Relaxed structures: Al2B3N5

In Al2B3N5, every N atom was replaced by P or As. Each began in the structure of Al2B3N5, and the atoms and the lattice relaxed within its symmetry.

Al2B3N5 (Cm), relaxed in PBEsol (VASP):
{"group": "Cm", "cell": {"a": 5.7, "b": 2.662, "c": 11.555, "beta": 91.52}, "sites": [["Al", "2a", 0.1075, 0, 0.4082], ["Al", "2a", 0.3429, 0, 0.8156], ["B", "2a", 0.0476, 0, 0.0051], ["B", "2a", 0.0736, 0.5, 0.1918], ["B", "2a", 0.3105, 0.5, 0.5976], ["N", "2a", 0.0332, 0, 0.8764], ["N", "2a", 0.0571, 0.5, 0.0637], ["N", "2a", 0.0834, 0, 0.249], ["N", "2a", 0.298, 0.5, 0.4688], ["N", "2a", 0.3192, 0, 0.6562]]}

Al2B3P5 (R3m), relaxed in PBEsol (VASP):
{"group": "R3m", "cell": {"a": 3.432, "c": 43.723}, "sites": [["Al", "3a", 0, 0, 0.31], ["Al", "3a", 0, 0, 0.5061], ["B", "3a", 0, 0, 0.1037], ["B", "3a", 0, 0, 0.7116], ["B", "3a", 0, 0, 0.9076], ["P", "3a", 0, 0, 0.1487], ["P", "3a", 0, 0, 0.3643], ["P", "3a", 0, 0, 0.5604], ["P", "3a", 0, 0, 0.7565], ["P", "3a", 0, 0, 0.9525]]}
